Monoclinic Mg2PbGeP2As2 from first principles

This crystal was built from MgSnPAs (I212121) by replacing Sn by Ge, then replacing 50% of the Ge by Pb in an ordered pattern.

How was it computed?
We optimised the atoms and lattice with plane-wave r2SCAN in our DFT code, keeping the symmetry. We then ran the hybrid HSE06 (VASP) on the result. For comparison we relaxed it with PBEsol (our DFT code).

Computing times, on virtual CPUs of a shared AMD EPYC server
Method | k-points | One run
r2SCAN (our DFT code) | 6×6×6 | 2.4 min on 1 CPU
PBEsol (our DFT code) | 6×6×6 | 95 s on 1 CPU
MS2 (VASP) | 6×6×6 | not given
HSE06 (VASP) | 3×3×3 | not given
RS-DDH (VASP) | 3×3×3 | not given
One run is the wall time to compute the 8-atom cell from scratch, at fixed geometry with those k-points, plus any analysis of its bands, orbitals and charges, which differs between methods. One run of RS-DDH (VASP) leaves out the run for its permittivity.

Spin-orbit coupling is left out of the properties listed below, though the crystal holds Pb. The formation energy's elemental references include orthorhombic P.

Where are the atoms?
Monoclinic, C2 (No. 5), with a = 8.380 Å, b = 11.545 Å, c = 5.903 Å, β = 134.4°
Mg 2b (0, 0.6351, 1/2), 2a (0, 0.8685, 0)
P 4c (0.235, 0.2588, 0.006)
As 4c (0.226, 0.4908, 0.476)
Pb 2b (0, 0.1252, 1/2)
Ge 2a (0, 0.3719, 0)

Mg has 2 As at 2.60 to 2.63 and 2 P at 2.53 to 2.58 Å; Ge has 2 As at 2.43 and 2 P at 2.34 Å.

What does the calculation predict?
Band gap (eV): r2SCAN gives 0.96, HSE06 gives 1.29, PBEsol gives 0.58
Formation energy (eV/atom): r2SCAN gives −0.308, PBEsol gives −0.171
Volume per atom (Å³): r2SCAN gives 25.49, PBEsol gives 25.32
Bulk modulus (GPa): PBEsol gives 55
Harmonic-mean electron mass (m_e): PBEsol gives 0.072
Harmonic-mean hole mass (m_e): r2SCAN gives 0.23, PBEsol gives 0.17

In r2SCAN the gap is direct; the valence edge is mainly As p and P p. vdW-DF2 typically makes a semiconductor's gap 1.0 eV too narrow. VdW-DF2 in the program VASP disagrees on the band gap, giving 0.07 eV.

What is known of its stability?
At 0 K, r2SCAN finds no imaginary vibration at the zone centre. Its r2SCAN energy of mixing from MgGePAs and MgPbPAs in the I212121 structure is +4 meV/atom.